Hexagonal W3PN2 from first principles

This crystal was modelled from WN (P-6m2) by replacing 33.3% of the N by P in an ordered pattern.

How was it computed?
The geometry is from r2SCAN (VASP, 520 eV cutoff) under symmetry constraints. Single-point runs followed with RPA@r2SCAN (VASP). Values from PBEsol (VASP) follow a separate relaxation.

Computing times, on virtual CPUs of a shared Intel Xeon server
Method | k-points | One run
r2SCAN (VASP) | 7×7×5 | 4 min on 1 CPU
PBEsol (VASP) | 7×7×5 | 2 min on 1 CPU
rSCAN (VASP) | 7×7×5 | 4.2 min on 1 CPU
mBEEF (VASP) | 7×7×5 | 2.3 min on 2 CPUs
RPA@r2SCAN (VASP) | n/a | 3.9 h on 16 CPUs
One run is the wall time to compute the 12-atom cell from scratch, at fixed geometry with those k-points, plus any analysis of its bands, orbitals and charges, which differs between methods. The RPA's time for a cell covers about twenty starts of its program, on the primitive cell and several k-meshes, which count as one run.

A machine-learned potential finds that this structure, once disturbed, distorts and gains at least 106 meV per atom. The formation energy's elemental references include orthorhombic P. The RPA's numerical error is about 5 meV per atom in a crystal with a clear gap and 15 in one without, or at times three times that, so it doesn't resolve smaller differences. The density of states is a broadened average over interpolated bands, and can be 20% or more from the value at the Fermi level itself.

Where are the atoms?
The crystal is hexagonal (P-62c). Its primitive cell in fractional coordinates:
a, b, c = 5.215, 5.215, 6.008 Å; α, β, γ = 90°, 90°, 120°
P 0.3333 0 0.25
P 0.6667 0.6667 0.75
N 0.3333 0 0.75
N 0.6667 0.6667 0.25
N 0 0.3333 0.25
N 0 0.3333 0.75
W 0 0.0189 0
W 0 0.0189 0.5
W 0.3144 0.6478 0
W 0.3144 0.6478 0.5
W 0.6856 0.3333 0
W 0.6856 0.3333 0.5

What does the calculation predict?
Property | r2SCAN | PBEsol | RPA@r2SCAN
Formation energy (eV/atom) | 0.012 | −0.090 | 0.089
Volume per atom (Å³) | 11.79 | 11.64 | n/a
Density of states within 0.4 eV of E_F (states/eV per atom) | 0.48 | 0.49 | n/a

It has no band gap in r2SCAN, and the states at the Fermi level are mainly W d.

What is known of its stability?
At 0 K, the machine-learned potential SevenNet-l3i5 finds no imaginary vibration in a supercell of 48 atoms.